Relaxed structures: BiSb3Se3Te3

One point defect at a time was put into BiSb3Se3Te3: Te vacancy (next to 1 Bi and 2 Sb); Sb-on-Te antisite (next to 3 Sb). The perfect cell has 30 atoms. Its lattice was held, and the atoms relaxed.

BiSb3Se3Te3 (P1), relaxed in PBE (VASP):
30
Lattice="0.8116 4.2284 -7.2475 -10.6413 -2.1142 -0.0746 -0.8116 8.4569 7.2475" pbc="T T T"
Te 0.804 4.228 -7.205
Sb -1.447 4.223 -5.011
Te -6.264 2.118 -4.562
Se 0.323 2.114 -3.605
Se 0.323 6.342 -3.605
Te -3.486 4.226 -2.793
Te -3.486 8.455 -2.793
Bi -8.537 2.119 -2.344
Bi -8.537 6.348 -2.344
Sb -1.809 2.112 -1.426
Sb -1.809 6.34 -1.426
Sb -1.809 10.568 -1.426
Se -7.104 0 -0.892
Se -7.104 4.229 -0.892
Se -7.104 8.457 -0.892
Te -0.008 4.228 0.042
Te -0.008 8.457 0.042
Se -3.519 2.113 0.857
Se -3.519 6.341 0.857
Se -3.519 10.57 0.857
Sb -8.684 0.003 1.315
Sb -8.684 4.231 1.315
Sb -8.684 8.46 1.315
Sb -2.259 4.223 2.237
Sb -2.259 8.451 2.237
Te -7.076 2.118 2.685
Te -7.076 6.347 2.685
Se -0.489 6.342 3.643
Te -4.297 8.455 4.454
Bi -9.349 6.348 4.904

A neutral Te vacancy (next to 1 Bi and 2 Sb) in BiSb3Se3Te3 (P1), 30-atom cell, relaxed in PBE (VASP):
29
Lattice="0.8116 4.2284 -7.2475 -10.6413 -2.1142 -0.0746 -0.8116 8.4569 7.2475" pbc="T T T"
Sb -7.857 4.01 -5.877
Sb -1.449 4.222 -5.032
Se 0.301 2.139 -3.623
Se 0.346 6.339 -3.609
Te -3.458 4.273 -2.795
Te -3.442 8.431 -2.792
Bi -8.644 2.103 -2.324
Bi -8.503 6.347 -2.348
Sb -1.875 2.128 -1.46
Sb -1.698 6.336 -1.367
Sb -1.815 10.563 -1.437
Se -7.15 -0.039 -0.857
Se -7.117 4.212 -0.909
Se -7.135 8.508 -0.854
Te -0.044 0.018 -0.005
Te -10.573 2.056 -0.01
Te -10.599 6.393 0.006
Se -3.532 2.123 0.838
Se -3.475 6.347 0.842
Se -3.521 10.556 0.856
Sb -8.639 4.236 1.328
Sb -8.743 8.635 1.321
Sb -2.249 8.464 2.237
Sb -2.278 4.235 2.259
Te -7.114 6.435 2.647
Te -7.114 2.02 2.662
Se -0.505 6.32 3.633
Te -4.3 8.463 4.432
Bi -9.311 6.353 4.885

A neutral Sb-on-Te antisite (next to 3 Sb) in BiSb3Se3Te3 (P1), 30-atom cell, relaxed in PBE (VASP):
30
Lattice="0.8116 4.2284 -7.2475 -10.6413 -2.1142 -0.0746 -0.8116 8.4569 7.2475" pbc="T T T"
Te -9.808 2.11 -7.287
Sb -1.519 4.234 -4.947
Te -6.264 2.12 -4.551
Se 0.372 6.37 -3.638
Sb -3.62 4.222 -2.819
Te -3.49 8.479 -2.793
Bi -8.498 2.102 -2.361
Bi -8.489 6.335 -2.345
Sb -1.935 2.168 -1.437
Sb -1.986 6.306 -1.45
Sb -1.793 10.586 -1.403
Se -7.103 0.001 -0.885
Se -7.065 4.2 -0.895
Se -7.09 8.443 -0.886
Te -0.005 4.238 0.031
Te -10.617 6.326 -0.031
Se -3.535 2.118 0.861
Se -3.51 6.356 0.864
Se -3.505 10.593 0.879
Sb -8.742 0.003 1.323
Sb -8.633 4.227 1.326
Sb -8.749 8.443 1.28
Sb -2.153 4.213 2.247
Sb -2.18 8.479 2.249
Te -7.045 2.082 2.69
Te -7.061 6.345 2.666
Se -0.476 6.322 3.636
Se -0.45 10.557 3.619
Te -4.286 8.456 4.454
Bi -9.338 6.359 4.933
